Relaxed structures: Sb2Se2Te

The amount of As in a sheet of Sb2Se2Te was varied, by putting it in place of one Te atom in cells of 35 and 20 atoms. In each cell the atoms and the in-plane lattice relaxed.

As substituting for Te in a sheet of Sb2Se2Te, 14.3% As, spin-polarized, relaxed in PBE (VASP):
35
Lattice="2.0649 -10.7298 0 8.2598 7.1532 0 0 0 20.1297" pbc="T T F"
Se 6.195 1.192 6.447
Se 2.067 -5.989 6.488
Se 6.218 -5.945 6.488
Se 4.104 -2.372 6.488
Se 8.291 -2.391 6.536
Se 2.044 1.168 6.536
Se 8.25 4.799 6.536
Sb 4.13 -4.769 7.86
Sb 6.201 -1.217 7.942
Sb 4.105 2.391 7.942
Sb 8.278 2.402 7.942
Sb 2.057 -8.434 8.167
Sb 8.34 -4.732 8.167
Sb 1.993 -1.141 8.167
Te 4.141 -7.133 10.066
Te 2.077 -3.597 10.066
Te 6.172 -3.577 10.066
As 0 0 10.065
Te 4.153 0 10.064
Te 8.248 0.02 10.064
Te 6.183 3.556 10.064
Sb 8.332 -2.436 11.962
Sb 1.984 1.155 11.962
Sb 8.268 4.857 11.962
Sb 2.047 -5.979 12.188
Sb 6.219 -5.968 12.188
Sb 4.123 -2.36 12.188
Sb 6.195 1.192 12.27
Se 2.075 -8.376 13.594
Se 8.281 -4.745 13.594
Se 2.034 -1.186 13.594
Se 6.221 -1.204 13.642
Se 4.107 2.368 13.642
Se 8.257 2.413 13.642
Se 4.13 -4.769 13.683

As substituting for Te in a sheet of Sb2Se2Te, 25% As, relaxed in PBE (VASP):
20
Lattice="4.1686 -7.1341 0 4.094 7.091 0 0 0 20.1297" pbc="T T F"
Se 1.987 1.214 6.491
Se 4.034 4.76 6.491
Se 4.087 -2.362 6.553
Se 6.188 1.153 6.557
Sb 2.105 -1.217 7.856
Sb 4.109 2.353 7.964
Sb 4.128 -4.89 8.238
Sb 6.297 -1.133 8.238
As 8.249 -0.037 10.027
Te 6.207 -3.586 10.107
Te 4.05 -0.006 10.068
Te 6.123 3.584 10.068
Sb 6.369 1.048 11.764
Sb 4.15 -2.398 12.157
Sb 2.041 1.193 12.236
Sb 4.079 4.724 12.236
Se 4.112 -4.775 13.621
Se 6.19 -1.176 13.621
Se 4.015 2.407 13.633
Se 2.065 -1.194 13.73
